Relaxed structures: SiO2

Films of SiO2 with (110) faces were cut to different thicknesses. Each has the bulk's composition, and bare surfaces. The in-plane lattice was held at the bulk's, and all atoms relaxed.

The (110) surface of SiO2 (C2221), 13.1 Å film, relaxed in PBEsol (Quantum ESPRESSO):
36
Lattice="8.2905 0 0 0 5.0718 0 0 0 25.1183" pbc="T T F"
O 0.816 2.147 6.759
O 6.366 2.044 7.313
O 3.999 0.714 7.448
Si 4.86 2.026 7.652
Si 8.022 2.317 7.828
O 4.047 3.272 8.15
O 7.773 3.777 8.569
Si 3.51 4.745 8.625
O 1.954 4.736 8.874
O 8.063 1.273 9.127
Si 0.384 4.87 9.318
O 4.374 0.159 9.91
O 0.39 4.582 10.933
Si 4.596 4.857 11.491
O 3.93 3.401 11.72
O 6.173 4.826 11.78
Si 7.731 4.947 12.181
O 3.846 0.874 12.404
O 7.991 1.378 12.714
Si 3.586 2.378 12.937
O 2.028 2.498 13.338
O 8.075 3.923 13.398
Si 0.45 2.467 13.627
O 4.535 2.742 14.186
O 0.229 2.094 15.208
Si 4.529 2.454 15.8
O 3.918 0.98 15.991
O 6.099 2.589 16.244
Si 7.655 2.579 16.493
O 3.628 3.548 16.549
O 8.192 4.052 16.968
Si 3.877 5.008 17.291
Si 0.715 0.226 17.466
O 8.144 1.538 17.671
O 2.221 0.208 17.806
O 4.961 0.105 18.359
